Crystal record: KCsO (P4/nmm)

KCsO was built from KNaO (P4/nmm) by replacing Na by Ag, then replacing Ag by Cs.

Our DFT code relaxed the cell in HSE06, with our DFT code's soft PAW datasets, plane waves to 420 eV, Gaussian smearing of 0.02 eV. A copy was also relaxed with r2SCAN (our DFT code) and the machine-learned potential SevenNet-l3i5.

Computing times, on virtual CPUs of a shared AMD EPYC server
Method | k-points | One run
HSE06 (our DFT code) | 6×6×3 | 40 s on 2 CPUs
r2SCAN (our DFT code) | 6×6×3 | 20 s on 1 CPU
TASK (VASP) | 6×6×3 | not given
revPBE0 (VASP) | 3×3×2 | not given
SevenNet-l3i5 | n/a | under 1 s on 1 CPU
One run is the wall time to compute the 6-atom cell from scratch, at fixed geometry with those k-points, plus any analysis of its bands, orbitals and charges, which differs between methods.

The cell's proportions changed by 32% as it relaxed. A machine-learned potential finds that this structure, once disturbed, distorts and gains at least 91 meV per atom.

The crystal is tetragonal (P4/nmm). Its primitive cell in JSON:
{"lattice_angstrom": [[5.0168, 0.0, 0.0], [0.0, 5.0168, 0.0], [0.0, 0.0, 6.7246]], "species": ["O", "O", "Cs", "Cs", "K", "K"], "fractional": [[0.5, 0.0, 0.7642], [0.0, 0.5, 0.2358], [0.0, 0.0, 0.0], [0.5, 0.5, 0.0], [0.5, 0.0, 0.4072], [0.0, 0.5, 0.5928]]}

Property | HSE06 | r2SCAN | SevenNet-l3i5
Band gap (eV) | 2.34 | 1.76 | n/a
Formation energy (eV/atom) | −0.763 | −0.968 | −0.859
Volume per atom (Å³) | 28.21 | 27.83 | 29.27
Harmonic-mean electron mass (m_e) | n/a | 0.554 | n/a
Highest TO phonon at Γ (cm⁻¹) | 349 | 347 | 325

In HSE06 the gap is nearly direct. TASK in the program VASP disagrees on the band gap, giving 3.58 eV. LDA in the program Quantum ESPRESSO disagrees on the volume per atom, giving 24.70 Å³. mBJ in the program VASP has no result, as it failed a test of convergence.

At 0 K, HSE06 finds it unstable, with imaginary vibration at the zone centre (down to 56i cm⁻¹).